Relaxed structures: Cs3BiSbCl9

In Cs3BiSbCl9, every Cs atom was replaced by Na, K, Rb or Tl. Each began in the structure of Cs3BiSbCl9, and the atoms and the lattice relaxed within its symmetry.

Rb3BiSbCl9 (P3m1), held on the lattice of Cs3BiSbCl9, relaxed in PBE (VASP):
{"group": "P3m1", "cell": {"a": 7.85, "c": 9.573}, "sites": [["Bi", "1c", "2/3", "1/3", 0.8274], ["Cl", "3d", 0.1515, 0.3031, 0.3378], ["Cl", "3d", 0.3336, 0.1668, 0.0006], ["Cl", "3d", 0.5065, 0.013, 0.6689], ["Rb", "1a", 0, 0, 0.6599], ["Rb", "1b", "1/3", "2/3", 0.9372], ["Rb", "1c", "2/3", "1/3", 0.3626], ["Sb", "1a", 0, 0, 0.1912]]}
